Crystal record: HfZrPtN (P-6m2)

HfZrPtN was built from HfZrSnN (P-6m2) by replacing Sn by Pt.

The geometry is from r2SCAN (our DFT code, 500 eV cutoff) under symmetry constraints. Single-point runs followed with the hybrid HSE06 (our DFT code). Values from PBEsol (our DFT code) and the machine-learned potential MACE-MPA-0 follow a separate relaxation.

Computing times, on virtual CPUs of a shared AMD EPYC server
Method | k-points | One run
r2SCAN (our DFT code) | 12×12×3 | 67 s on 1 CPU
PBEsol (our DFT code) | 12×12×3 | 42 s on 1 CPU
r2SCAN-L (VASP) | 12×12×3 | not given
LAK (VASP) | 12×12×3 | not given
HSE06 (our DFT code) | 10×10×3 | 48 s on 6 CPUs
MACE-MPA-0 | n/a | under 1 s on 1 CPU
One run is the wall time to compute the 8-atom cell from scratch, at fixed geometry with those k-points, plus any analysis of its bands, orbitals and charges, which differs between methods.

HSE06 tends to make a metal's bands too wide and its moments too large, so a GGA is often nearer to measurement. The density of states is a broadened average over interpolated bands, and can be 20% or more from the value at the Fermi level itself.

{"space_group": "P-6m2 (No. 187)", "abc_angstrom": [3.256, 3.256, 13.57], "angles": [90, 90, 120], "sites": [["N", "2h", 0.3333, 0.6667, 0.254], ["Zr", "2g", 0, 0, 0.1549], ["Pt", "1e", 0.6667, 0.3333, 0], ["Pt", "1b", 0, 0, 0.5], ["Hf", "2i", 0.6667, 0.3333, 0.3462]]}

Property | r2SCAN | HSE06 | PBEsol | MACE-MPA-0
Formation energy (eV/atom) | −1.325 | n/a | −1.287 | −1.270
Volume per atom (Å³) | 15.57 | n/a | 15.15 | 15.58
Bulk modulus (GPa) | n/a | n/a | 204 | 158
Density of states at E_F (states/eV per atom) | 0.70 | 0.58 | 0.77 | n/a
Shear modulus (GPa) | n/a | n/a | 60 | 53
Debye temperature from elasticity (K) | n/a | n/a | 290 | 273
Highest phonon at Γ (cm⁻¹) | n/a | n/a | 510 | 315

It has no band gap in r2SCAN, and the states at the Fermi level are mainly Zr d and Hf d. It has none in HSE06 either.

At 0 K, PBEsol finds an imaginary vibration in a supercell of 400 atoms, which may only come from too few k-points.